Relaxed structures: SnGe6STe6

One point defect at a time was put into SnGe6STe6: Ge vacancy (site 5 of 6); Ge vacancy (site 6 of 6); O interstitial. The perfect cell has 42 atoms. Its lattice was held, and the atoms relaxed.

SnGe6STe6 (Cm), relaxed in r2SCAN:
{"group": "Cm", "cell": {"a": 7.822, "b": 4.184, "c": 24.117, "beta": 98.96}, "sites": [["Ge", "2a", 0.1266, 0, 0.4254], ["Ge", "2a", 0.1941, 0.5, 0.1377], ["Ge", "2a", 0.2831, 0, 0.8753], ["Ge", "2a", 0.3469, 0.5, 0.569], ["Ge", "2a", 0.4102, 0, 0.2816], ["Ge", "2a", 0.4732, 0.5, 0.9933], ["S", "2a", 0.2045, 0.5, 0.928], ["Sn", "2a", 0.0821, 0.5, 0.7222], ["Te", "2a", 0.0349, 0.5, 0.4935], ["Te", "2a", 0.1012, 0, 0.2056], ["Te", "2a", 0.2538, 0, 0.6371], ["Te", "2a", 0.3173, 0.5, 0.3495], ["Te", "2a", 0.3857, 0, 0.0617], ["Te", "2a", 0.4753, 0.5, 0.7989]]}

SnGe6STe6 (Cm), relaxed in PBEsol:
{"group": "Cm", "cell": {"a": 7.38, "b": 4.156, "c": 23.811, "beta": 96.81}, "sites": [["Ge", "2a", 0.139, 0, 0.4243], ["Ge", "2a", 0.2052, 0.5, 0.1363], ["Ge", "2a", 0.2889, 0, 0.8766], ["Ge", "2a", 0.3586, 0.5, 0.5681], ["Ge", "2a", 0.4222, 0, 0.2804], ["Ge", "2a", 0.482, 0.5, 0.9914], ["S", "2a", 0.1883, 0.5, 0.93], ["Sn", "2a", 0.0838, 0.5, 0.7221], ["Te", "2a", 0.0274, 0.5, 0.4937], ["Te", "2a", 0.0952, 0, 0.2059], ["Te", "2a", 0.243, 0, 0.637], ["Te", "2a", 0.3109, 0.5, 0.3498], ["Te", "2a", 0.3801, 0, 0.0615], ["Te", "2a", 0.4643, 0.5, 0.8018]]}

SnGe6STe6 (Cm), relaxed in r2SCAN+rVV10:
{"group": "Cm", "cell": {"a": 7.641, "b": 4.17, "c": 23.951, "beta": 98.14}, "sites": [["Ge", "2a", 0.1302, 0, 0.4251], ["Ge", "2a", 0.1975, 0.5, 0.1374], ["Ge", "2a", 0.2852, 0, 0.8756], ["Ge", "2a", 0.3506, 0.5, 0.5687], ["Ge", "2a", 0.4138, 0, 0.2813], ["Ge", "2a", 0.4758, 0.5, 0.9928], ["S", "2a", 0.1998, 0.5, 0.9286], ["Sn", "2a", 0.0834, 0.5, 0.7221], ["Te", "2a", 0.0323, 0.5, 0.4936], ["Te", "2a", 0.099, 0, 0.2058], ["Te", "2a", 0.2504, 0, 0.6372], ["Te", "2a", 0.315, 0.5, 0.3497], ["Te", "2a", 0.3838, 0, 0.0617], ["Te", "2a", 0.4719, 0.5, 0.7996]]}

A neutral Ge vacancy (site 5 of 6) in SnGe6STe6 (Cm), 42-atom cell, relaxed in r2SCAN:
41
Lattice="-3.9109 -6.2761 0.003 -3.9109 6.2761 0.003 3.7388 0 -23.825" pbc="T T T"
Ge 0.155 -2.023 -23.696
Ge 0.155 2.023 -23.696
Ge 3.656 0 -23.622
S 2.105 -1.824 -22.324
S 2.105 1.824 -22.324
S -2.309 0 -22.047
Ge 1.143 0 -21.027
Ge -3.108 -1.856 -20.638
Ge -3.108 1.856 -20.638
Te -4.63 0 -19.104
Te -0.865 -2.044 -18.959
Te -0.865 2.044 -18.959
Sn -2.005 -4.035 -17.015
Sn -1.914 0 -17.041
Sn -2.005 4.035 -17.015
Te -3.521 -2.124 -15.193
Te -3.521 2.124 -15.193
Te 0.396 0 -15.132
Ge -0.556 -2.1 -13.549
Ge -0.556 2.1 -13.549
Te -2.318 -4.179 -11.769
Te -2.318 4.179 -11.769
Te -2.199 0 -11.734
Ge 0.474 0 -10.252
Ge -3.209 -2.05 -10.179
Ge -3.209 2.05 -10.179
Te -1.11 -2.1 -8.309
Te -5.046 0 -8.328
Te -1.11 2.1 -8.309
Ge -2.106 -4.223 -6.746
Ge -2.114 0 -6.739
Ge -2.106 4.223 -6.746
Te -3.895 -2.071 -4.914
Te 0.018 0 -4.879
Te -3.895 2.071 -4.914
Ge -4.925 0 -3.371
Ge -0.949 -2.144 -3.261
Ge -0.949 2.144 -3.261
Te -2.769 0 -1.621
Te -2.751 -4.132 -1.458
Te -2.751 4.132 -1.458

A neutral Ge vacancy (site 5 of 6) in SnGe6STe6 (Cm), 42-atom cell, relaxed in PBEsol:
41
Lattice="-3.6896 -6.2335 -0.0549 -3.6896 6.2335 -0.0549 3.1746 0 -23.5986" pbc="T T T"
Ge -4.161 0 -23.483
Ge -0.376 -2.073 -23.427
Ge -0.376 2.073 -23.427
S -2.206 0 -21.977
S 1.591 -2.052 -21.95
S 1.591 2.052 -21.95
Ge -3.079 -2.041 -20.692
Ge 0.666 0 -20.677
Ge -3.079 2.041 -20.692
Te -4.603 0 -18.987
Te -0.894 -2.053 -18.903
Te -0.894 2.053 -18.903
Sn -2.038 -4.085 -16.972
Sn -2.06 0 -17.009
Sn -2.038 4.085 -16.972
Te -3.433 -2.096 -15.122
Te 0.228 0 -15.095
Te -3.433 2.096 -15.122
Ge -0.831 -2.079 -13.456
Ge -0.831 2.079 -13.456
Te -2.301 -4.159 -11.759
Te -2.256 0 -11.779
Te -2.301 4.159 -11.759
Ge -3.323 -2.085 -10.171
Ge 0.18 0 -10.156
Ge -3.323 2.085 -10.171
Te -4.857 0 -8.379
Te -1.158 -2.089 -8.325
Te -1.158 2.089 -8.325
Ge -2.276 0 -6.751
Ge -2.202 -4.195 -6.706
Ge -2.202 4.195 -6.706
Te -3.724 -2.073 -4.933
Te -0.053 0 -4.891
Te -3.724 2.073 -4.933
Ge -4.785 0 -3.325
Ge -1.072 -2.088 -3.249
Ge -1.072 2.088 -3.249
Te -2.609 -4.156 -1.482
Te -2.616 0 -1.502
Te -2.609 4.156 -1.482

A neutral Ge vacancy (site 5 of 6) in SnGe6STe6 (Cm), 42-atom cell, relaxed in r2SCAN+rVV10:
41
Lattice="-3.8202 -6.2552 -0.0197 -3.8202 6.2552 -0.0197 3.5141 0 -23.6919" pbc="T T T"
Ge -0.026 -2.036 -23.537
Ge 3.471 0 -23.479
Ge -0.026 2.036 -23.537
S 1.915 -1.858 -22.133
S 1.915 1.858 -22.133
S -2.293 0 -21.969
Ge 0.963 0 -20.842
Ge -3.106 -1.891 -20.592
Ge -3.106 1.891 -20.592
Te -4.608 0 -19.012
Te -0.869 -2.049 -18.899
Te -0.869 2.049 -18.899
Sn -2.029 -4.032 -16.959
Sn -1.958 0 -16.995
Sn -2.029 4.032 -16.959
Te -3.498 -2.098 -15.128
Te 0.34 0 -15.085
Te -3.498 2.098 -15.128
Ge -0.663 -2.085 -13.495
Ge -0.663 2.085 -13.495
Te -2.319 -4.175 -11.758
Te -2.253 0 -11.753
Te -2.319 4.175 -11.758
Ge -3.249 -2.063 -10.169
Ge 0.363 0 -10.197
Ge -3.249 2.063 -10.169
Te -1.137 -2.096 -8.317
Te -4.978 0 -8.343
Te -1.137 2.096 -8.317
Ge -2.135 -4.212 -6.718
Ge -2.162 0 -6.738
Ge -2.135 4.212 -6.718
Te -3.823 -2.064 -4.92
Te -0.016 0 -4.882
Te -3.823 2.064 -4.92
Ge -4.859 0 -3.349
Ge -0.978 -2.132 -3.247
Ge -0.978 2.132 -3.247
Te -2.713 0 -1.576
Te -2.684 -4.131 -1.458
Te -2.684 4.131 -1.458

A neutral Ge vacancy (site 6 of 6) in SnGe6STe6 (Cm), 42-atom cell, relaxed in r2SCAN:
41
Lattice="-3.9109 -6.2761 0.003 -3.9109 6.2761 0.003 3.7388 0 -23.825" pbc="T T T"
Ge 0.124 -2.221 -23.582
Ge -3.883 0 -23.647
Ge 0.124 2.221 -23.582
S -1.912 -3.757 -22.174
S -1.912 3.757 -22.174
S -1.97 0 -22.148
Ge -2.797 -1.993 -20.863
Ge -2.797 1.993 -20.863
Te -0.741 -2.069 -18.968
Te -0.741 2.069 -18.968
Te -4.656 0 -18.95
Sn -2.032 0 -17.275
Sn -1.859 -4.202 -17.24
Sn -1.859 4.202 -17.24
Te -3.508 -2.096 -15.144
Te 0.418 0 -15.136
Te -3.508 2.096 -15.144
Ge -0.598 -2.065 -13.569
Ge -4.555 0 -13.595
Ge -0.598 2.065 -13.569
Te -2.356 -4.183 -11.738
Te -2.361 0 -11.74
Te -2.356 4.183 -11.738
Ge -3.346 -2.091 -10.138
Ge 0.571 0 -10.14
Ge -3.346 2.091 -10.138
Te -1.212 -2.088 -8.33
Te -5.118 0 -8.331
Te -1.212 2.088 -8.33
Ge -2.168 -4.175 -6.693
Ge -2.212 0 -6.7
Ge -2.168 4.175 -6.693
Te -3.951 -2.116 -4.911
Te -0.059 0 -4.922
Te -3.951 2.116 -4.911
Ge -1.043 -2.03 -3.261
Ge -1.043 2.03 -3.261
Ge -4.834 0 -3.237
Te -2.802 -4.262 -1.517
Te -2.715 0 -1.474
Te -2.802 4.262 -1.517

A neutral Ge vacancy (site 6 of 6) in SnGe6STe6 (Cm), 42-atom cell, relaxed in PBEsol:
41
Lattice="-3.6896 -6.2335 -0.0549 -3.6896 6.2335 -0.0549 3.1746 0 -23.5986" pbc="T T T"
Ge -4.117 0 -23.478
Ge -0.345 -2.22 -23.382
Ge -0.345 2.22 -23.382
S -1.994 -3.794 -22.067
S -1.994 3.794 -22.067
S -2.182 0 -22.019
Ge -3.018 -2.01 -20.729
Ge -3.018 2.01 -20.729
Te -0.876 -2.072 -18.899
Te -4.605 0 -18.922
Te -0.876 2.072 -18.899
Sn -2.134 0 -17.18
Sn -2.029 -4.151 -17.116
Sn -2.029 4.151 -17.116
Te -3.46 -2.066 -15.108
Te 0.223 0 -15.061
Te -3.46 2.066 -15.108
Ge -0.87 -2.064 -13.456
Ge -4.606 0 -13.531
Ge -0.87 2.064 -13.456
Te -2.332 -4.149 -11.722
Te -2.337 0 -11.727
Te -2.332 4.149 -11.722
Ge -3.396 -2.08 -10.081
Ge 0.3 0 -10.053
Ge -3.396 2.08 -10.081
Te -4.879 0 -8.382
Te -1.197 -2.067 -8.311
Te -1.197 2.067 -8.311
Ge -2.216 -4.149 -6.663
Ge -2.216 4.149 -6.663
Ge -2.263 0 -6.63
Te -3.725 -2.105 -4.966
Te -3.725 2.105 -4.966
Te -0.054 0 -4.881
Ge -4.7 0 -3.317
Ge -1.115 -2.013 -3.199
Ge -1.115 2.013 -3.199
Te -2.572 0 -1.569
Te -2.6 -4.225 -1.523
Te -2.6 4.225 -1.523

A neutral Ge vacancy (site 6 of 6) in SnGe6STe6 (Cm), 42-atom cell, relaxed in r2SCAN+rVV10:
41
Lattice="-3.8202 -6.2552 -0.0197 -3.8202 6.2552 -0.0197 3.5141 0 -23.6919" pbc="T T T"
Ge -0.053 -2.207 -23.457
Ge -3.955 0 -23.523
Ge -0.053 2.207 -23.457
S -1.978 -3.782 -22.077
S -2.023 0 -22.058
S -1.978 3.782 -22.077
Ge -2.87 -1.994 -20.773
Ge -2.87 1.994 -20.773
Te -0.795 -2.064 -18.914
Te -4.654 0 -18.926
Te -0.795 2.064 -18.914
Sn -1.925 -4.182 -17.174
Sn -2.084 0 -17.214
Sn -1.925 4.182 -17.174
Te -3.491 -2.089 -15.108
Te 0.339 0 -15.08
Te -3.491 2.089 -15.108
Ge -4.561 0 -13.556
Ge -0.699 -2.059 -13.508
Ge -0.699 2.059 -13.508
Te -2.345 -4.169 -11.707
Te -2.349 0 -11.706
Te -2.345 4.169 -11.707
Ge -3.352 -2.085 -10.106
Ge 0.476 0 -10.088
Ge -3.352 2.085 -10.106
Te -1.205 -2.08 -8.301
Te -5.019 0 -8.323
Te -1.205 2.08 -8.301
Ge -2.176 -4.161 -6.67
Ge -2.218 0 -6.67
Ge -2.176 4.161 -6.67
Te -3.866 -2.108 -4.909
Te -0.059 0 -4.892
Te -3.866 2.108 -4.909
Ge -1.06 -2.025 -3.235
Ge -4.776 0 -3.247
Ge -1.06 2.025 -3.235
Te -2.729 -4.245 -1.51
Te -2.664 0 -1.485
Te -2.729 4.245 -1.51

A neutral O interstitial in SnGe6STe6 (Cm), 42-atom cell, relaxed in r2SCAN:
43
Lattice="-3.9109 -6.2761 0.003 -3.9109 6.2761 0.003 3.7388 0 -23.825" pbc="T T T"
Ge -0.045 -2.161 -23.754
Ge -3.917 0 -23.765
Ge -0.045 2.161 -23.754
S -2.006 0 -22.353
S 1.801 -2.382 -22.344
S 1.801 2.382 -22.344
Ge -2.966 -2.06 -21.086
Ge -2.966 2.06 -21.086
Ge 0.815 0 -19.897
Te -0.91 -2.271 -19.283
Te -0.91 2.271 -19.283
Te -4.268 0 -18.906
O 0.726 0 -17.959
Sn -1.409 0 -17.368
Sn -1.897 -4.445 -17.206
Sn -1.897 4.445 -17.206
Te -3.406 -2.074 -15.068
Te -3.406 2.074 -15.068
Te 0.548 0 -14.829
Ge -0.548 -2.18 -13.477
Ge -4.406 0 -13.525
Ge -0.548 2.18 -13.477
Te -2.281 -4.155 -11.623
Te -2.259 0 -11.626
Te -2.281 4.155 -11.623
Ge -3.287 -2.074 -10.083
Ge 0.604 0 -10.115
Ge -3.287 2.074 -10.083
Te -1.161 -2.088 -8.261
Te -5.091 0 -8.263
Te -1.161 2.088 -8.261
Ge -2.174 -4.178 -6.697
Ge -2.193 0 -6.707
Ge -2.174 4.178 -6.697
Te -3.964 -2.105 -4.912
Te -0.058 0 -4.938
Te -3.964 2.105 -4.912
Ge -1.081 -2.05 -3.336
Ge -4.923 0 -3.288
Ge -1.081 2.05 -3.336
Te -2.856 -4.233 -1.622
Te -2.856 4.233 -1.622
Te -2.799 0 -1.546

A neutral O interstitial in SnGe6STe6 (Cm), 42-atom cell, relaxed in PBEsol:
43
Lattice="-3.6896 -6.2335 -0.0549 -3.6896 6.2335 -0.0549 3.1746 0 -23.5986" pbc="T T T"
Ge -4.071 0 -23.557
Ge -0.437 -2.119 -23.493
Ge -0.437 2.119 -23.493
S 1.565 -2.274 -22.155
S -2.08 0 -22.197
S 1.565 2.274 -22.155
Ge -3.101 -2.101 -20.94
Ge -3.101 2.101 -20.94
Ge 0.521 0 -19.836
Te -1.026 -2.296 -19.135
Te -1.026 2.296 -19.135
Te -4.197 0 -18.988
O 0.439 0 -17.832
Sn -1.687 0 -17.171
Sn -2.099 -4.401 -17.11
Sn -2.099 4.401 -17.11
Te -3.387 -2.064 -15.052
Te -3.387 2.064 -15.052
Te 0.307 0 -14.747
Ge -4.448 0 -13.476
Ge -0.881 -2.164 -13.391
Ge -0.881 2.164 -13.391
Te -2.3 -4.143 -11.627
Te -2.27 0 -11.628
Te -2.3 4.143 -11.627
Ge -3.393 -2.071 -10.058
Ge -3.393 2.071 -10.058
Ge 0.299 0 -10.002
Te -1.185 -2.072 -8.28
Te -4.874 0 -8.339
Te -1.185 2.072 -8.28
Ge -2.252 -4.153 -6.667
Ge -2.252 4.153 -6.667
Ge -2.269 0 -6.647
Te -3.759 -2.092 -4.985
Te -3.759 2.092 -4.985
Te -0.061 0 -4.92
Ge -1.139 -2.045 -3.262
Ge -4.759 0 -3.321
Ge -1.139 2.045 -3.262
Te -2.642 -4.186 -1.621
Te -2.605 0 -1.599
Te -2.642 4.186 -1.621

A neutral O interstitial in SnGe6STe6 (Cm), 42-atom cell, relaxed in r2SCAN+rVV10:
43
Lattice="-3.8202 -6.2552 -0.0197 -3.8202 6.2552 -0.0197 3.5141 0 -23.6919" pbc="T T T"
Ge -0.209 -2.134 -23.619
Ge -3.969 0 -23.64
Ge -0.209 2.134 -23.619
S -2.038 0 -22.251
S 1.664 -2.326 -22.22
S 1.664 2.326 -22.22
Ge -3.027 -2.081 -20.992
Ge -3.027 2.081 -20.992
Ge 0.686 0 -19.843
Te -0.976 -2.279 -19.19
Te -0.976 2.279 -19.19
Te -4.245 0 -18.895
O 0.601 0 -17.888
Sn -1.521 0 -17.267
Sn -1.98 -4.434 -17.146
Sn -1.98 4.434 -17.146
Te -3.39 -2.068 -15.042
Te -3.39 2.068 -15.042
Te 0.455 0 -14.77
Ge -4.404 0 -13.494
Ge -0.661 -2.179 -13.427
Ge -0.661 2.179 -13.427
Te -2.277 -4.147 -11.596
Te -2.254 0 -11.6
Te -2.277 4.147 -11.596
Ge -3.301 -2.071 -10.058
Ge 0.502 0 -10.06
Ge -3.301 2.071 -10.058
Te -4.995 0 -8.259
Te -1.159 -2.081 -8.239
Te -1.159 2.081 -8.239
Ge -2.187 -4.165 -6.674
Ge -2.201 0 -6.678
Ge -2.187 4.165 -6.674
Te -3.878 -2.096 -4.913
Te -0.056 0 -4.911
Te -3.878 2.096 -4.913
Ge -1.093 -2.048 -3.307
Ge -4.857 0 -3.294
Ge -1.093 2.048 -3.307
Te -2.777 -4.21 -1.61
Te -2.731 0 -1.553
Te -2.777 4.21 -1.61
